Computed properties of Fe3Ir2Pt4Ni3 (P2/m)

This crystal was modelled from Fe3Co2Pt4Ni3 (P2/m; itself made from FePt2Ni by substitution) by replacing Co by Ir.

The geometry is from PBEsol (our DFT code, 420 eV cutoff) under symmetry constraints. Single-point runs followed with the hybrid HSE06 (our DFT code). Values from the machine-learned potential PET-OMat-S follow a separate relaxation.

Computing times, on virtual CPUs of a shared AMD EPYC server
Method | k-points | One run
PBEsol (our DFT code) | 6×9×4 | 80 s on 2 CPUs
r2SCAN (VASP) | 6×9×4 | not given
HSE06 (our DFT code) | 6×9×4 | 1.7 min on 16 CPUs
PET-OMat-S | n/a | under 1 s on 1 CPU
PBEsol+DMFT (w2dynamics) | 10×8×4 | not given
One run is the wall time to compute the 12-atom cell from scratch, at fixed geometry with those k-points, plus any analysis of its bands, orbitals and charges, which differs between methods. DMFT's k-points and times are for primitive cells, which can have fewer atoms, and one run covers its bands and all the iterations of its loop.

HSE06 tends to make a metal's bands too wide and its moments too large, so a GGA is often nearer to measurement. Bulk Fe3Ir2Pt4Ni3 was computed with parallel spins. At its relaxed geometry under PBEsol, the lower of two antiparallel starts ends within 15 meV per magnetic atom, so the true order is left open.

The crystal is monoclinic (P2/m). Its primitive cell in JSON:
{"lattice_angstrom": [[5.255, 0.0, 0.0124], [0.0, 3.7762, 0.0], [-2.1505, 0.0, 7.8619]], "species": ["Fe", "Fe", "Fe", "Ir", "Ir", "Ni", "Ni", "Ni", "Pt", "Pt", "Pt", "Pt"], "fractional": [[0.0, 0.0, 0.0], [0.6684, 0.0, 0.3314], [0.3316, 0.0, 0.6686], [0.8345, 0.5, 0.1669], [0.1655, 0.5, 0.8331], [0.3326, 0.5, 0.1646], [0.0, 0.5, 0.5], [0.6674, 0.5, 0.8354], [0.1647, 0.0, 0.3319], [0.5, 0.5, 0.5], [0.8353, 0.0, 0.6681], [0.5, 0.0, 0.0]]}

Property | PBEsol | HSE06 | PET-OMat-S
Formation energy (eV/atom) | −0.104 | n/a | −0.136
Spin moment per atom (μB) | 1.15 | 1.37 | n/a
Volume per atom (Å³) | 13.01 | n/a | 13.45
Bulk modulus (GPa) | n/a | n/a | 119

It has no band gap in PBEsol, and the states at the Fermi level are mainly Fe d, Ni d and Pt d. It has none in HSE06 either. Dynamical mean-field theory (PBEsol+DMFT in w2dynamics; U = 6.6 eV and J = 0.82 eV on Fe d; U = 8.5 eV and J = 0.93 eV on Ni d) describes the paramagnet at 600 K. Such results depend on U and J. The paramagnet is a bad metal, in which d electrons of Fe scatter too strongly to form quasiparticles, so it has no mass enhancement. It has unscreened d moments of up to 2.6 μB.

At 0 K, PET-OMat-S finds no imaginary vibration in a supercell of 48 atoms.